GaAl3P3N (Pmm2)

GaAl3P3N was modelled from GaAl3P3As (Pmm2; itself made from AlP by substitution) by replacing As by N.

Method
r2SCAN: meta-GGA DFT (our DFT code), gave the structure
HSE06: hybrid DFT (our DFT code), at the r2SCAN geometry
PBEsol: plane-wave DFT (our DFT code), relaxed for itself

Computing times, on virtual CPUs of a shared AMD EPYC server
Method | k-points | One run
r2SCAN (our DFT code) | 6×6×2 | 29 s on 1 CPU
PBEsol (our DFT code) | 6×6×2 | 18 s on 1 CPU
OFR2 (VASP) | 6×6×2 | not given
DD-r2SCANH (VASP) | 4×4×1 | not given
HSE06 (our DFT code) | 5×5×2 | 45 s on 1 CPU
RPA@r2SCAN (VASP) | n/a | not given
One run is the wall time to compute the 8-atom cell from scratch, at fixed geometry with those k-points, plus any analysis of its bands, orbitals and charges, which differs between methods. One run of DD-r2SCANH (VASP) leaves out the run for its permittivity. Semilocal runs correct the energies, forces and stresses of HSE06 (our DFT code) for a coarse k-mesh, and a single run's time leaves them out. The RPA's time for a cell covers about twenty starts of its program, on the primitive cell and several k-meshes, which count as one run.

The formation energy's elemental references include orthorhombic P. The hardness isn't simulated, but is estimated as 0.151 times the shear modulus, by Teter's empirical rule. In tests on known covalent crystals, that was typically within 20% of the measured hardness, and at times 50% off. It leaves out the hardening of real samples by alloying, dopants and other defects. The HSE06 k-mesh is coarse, which can put its gap about 0.05 eV off.

Structure
The crystal is orthorhombic (Pmm2). Its primitive cell in fractional coordinates:
a, b, c = 3.696, 3.699, 10.156 Å; α, β, γ = 90°, 90°, 90°
Al 0 0 0.9583
Al 0.5 0.5 0.7928
Al 0 0 0.5141
P 0.5 0 0.6533
P 0 0.5 0.3739
P 0.5 0 0.0972
Ga 0.5 0.5 0.2347
N 0 0.5 0.8758

Ga has 4 P at 2.32 to 2.33 Å.

Properties
Property | r2SCAN | HSE06 | PBEsol
Band gap (eV) | 1.27 | 1.63 | 0.85
Formation energy (eV/atom) | −0.706 | n/a | −0.578
Volume per atom (Å³) | 17.36 | n/a | 17.26
Bulk modulus (GPa) | n/a | n/a | 102
Vickers hardness estimate (GPa) | n/a | n/a | 8.2
Harmonic-mean electron mass (m_e) | 0.233 | 0.236 | 0.189

In r2SCAN the gap is direct; the valence edge is mainly P p. The tight-binding model GFN1-xTB disagrees on the volume per atom, giving 19.14 Å³.

Stability
At 0 K, r2SCAN finds no imaginary vibration at the zone centre. The RPA's numerical error is about 5 meV per atom in a crystal with a clear gap and 15 in one without, or at times three times that, so it doesn't resolve smaller differences. In RPA@r2SCAN (VASP), at the r2SCAN geometry, this crystal's formation energy from the elements is −0.749 eV/atom.